Relaxed structures: NaAlSi2O6

In NaAlSi2O6, a fraction x of the Na atoms was replaced by Li. Every composition used one cell of 20 atoms with 2 of these sites, and the atoms and the lattice relaxed.

NaAlSi2O6 (C2/c), relaxed in PBEsol (VASP):
{"group": "C2/c", "cell": {"a": 9.468, "b": 8.59, "c": 5.244, "beta": 107.61}, "sites": [["Al", "4e", 0, 0.0931, 0.25], ["Na", "4e", 0, 0.3008, 0.75], ["O", "8f", 0.1081, 0.0762, 0.6278], ["O", "8f", 0.1392, 0.2353, 0.208], ["O", "8f", 0.1461, 0.4931, 0.4953], ["Si", "8f", 0.21, 0.4059, 0.2746]]}

LiAlSi2O6 (C2/c), relaxed in PBEsol (VASP):
{"group": "C2/c", "cell": {"a": 9.532, "b": 8.394, "c": 5.235, "beta": 110.44}, "sites": [["Al", "4e", 0, 0.0921, 0.25], ["Li", "4e", 0, 0.2734, 0.75], ["O", "8f", 0.1083, 0.0834, 0.6416], ["O", "8f", 0.1358, 0.2311, 0.2025], ["O", "8f", 0.1437, 0.4821, 0.9352], ["Si", "8f", 0.2069, 0.4059, 0.2432]]}
